Orthorhombic Zr2Ti4NbN7 from first principles

The starting structure is that of TiN (Fm-3m), with 2/7 of the Ti replaced by Zr and 1/7 of the Ti replaced by Nb in one ordered arrangement.

Method
Our DFT code relaxed the cell in r2SCAN, with our DFT code's soft PAW datasets, plane waves to 500 eV, Gaussian smearing of 0.1 eV. A copy was also relaxed with the machine-learned potential SevenNet-l3i5 and the hybrid HSE06 (our DFT code).

Computing times, on virtual CPUs of a shared Intel Xeon server
Method | k-points | One run
r2SCAN (our DFT code) | 10×10×10 | 3.7 min on 2 CPUs
r2SCAN (VASP) | 10×10×10 | not given
mBEEF (VASP) | 10×10×10 | not given
r2SCAN+rVV10 (our DFT code) | 10×10×10 | 1.8 min on 2 CPUs
HSE06 (our DFT code) | 10×10×10 | 2.3 min on 16 CPUs
SevenNet-l3i5 | n/a | 1.6 s on 1 CPU
PBEsol+DMFT (w2dynamics) | 12×12×12 | not given
One run is the wall time to compute the 14-atom cell from scratch, at fixed geometry with those k-points, plus any analysis of its bands, orbitals and charges, which differs between methods. DMFT's k-points and times are for primitive cells, which can have fewer atoms, and one run covers its bands and all the iterations of its loop.

HSE06 tends to make a metal's bands too wide and its moments too large, so a GGA is often nearer to measurement. The density of states is a broadened average over interpolated bands, and can be 20% or more from the value at the Fermi level itself.

Structure
The crystal is orthorhombic (Immm). Its primitive cell in POSCAR format:
Zr2Ti4NbN7
1.0
-3.076 0 0
0 4.388 0
1.538 -2.194 -10.8294
N Ti Zr Nb
7 4 2 1
Direct
0.2901 0.7901 0.5801
0.7099 0.2099 0.4199
0.1365 0.6365 0.273
0.5722 0.0722 0.1445
0 0.5 0
0.4278 0.9278 0.8555
0.8635 0.3635 0.727
0.1386 0.1386 0.2772
0.5701 0.5701 0.1401
0.4299 0.4299 0.8599
0.8614 0.8614 0.7228
0.2891 0.2891 0.5782
0.7109 0.7109 0.4218
0 0 0

Properties
Method | Formation energy (eV/atom) | Bulk modulus (GPa) | Density of states within 0.4 eV of E_F (states/eV per atom)
r2SCAN | −1.791 | n/a | 0.41
SevenNet-l3i5 | −1.593 | 280 | n/a
HSE06 | −1.685 | n/a | 0.33

Stability
At 0 K, PBEsol in our DFT code finds no imaginary vibration at the zone centre.